Relaxed structures: TiN

Biaxial strain was applied to TiN in the (001) plane. Positive strain is tensile. The atoms and the rest of the lattice relaxed, so that the only stress is the imposed one.

TiN (Fm-3m), +1.2% biaxial strain in the (001) plane, relaxed in PBE (VASP):
{"group": "I4/mmm", "cell": {"a": 3.041, "c": 4.226}, "sites": [["N", "2b", 0, 0, 0.5], ["Ti", "2a", 0, 0, 0]]}

TiN (Fm-3m), +2.4% biaxial strain in the (001) plane, relaxed in PBE (VASP):
{"group": "I4/mmm", "cell": {"a": 3.077, "c": 4.203}, "sites": [["N", "2b", 0, 0, 0.5], ["Ti", "2a", 0, 0, 0]]}

TiN (Fm-3m), +3.6% biaxial strain in the (001) plane, relaxed in PBE (VASP):
{"group": "I4/mmm", "cell": {"a": 3.113, "c": 4.184}, "sites": [["N", "2b", 0, 0, 0.5], ["Ti", "2a", 0, 0, 0]]}

TiN (Fm-3m), +3.6% biaxial strain in the (001) plane, other dimensions held, relaxed in PBE (VASP):
{"group": "I4/mmm", "cell": {"a": 3.113, "c": 4.249}, "sites": [["N", "2b", 0, 0, 0.5], ["Ti", "2a", 0, 0, 0]]}
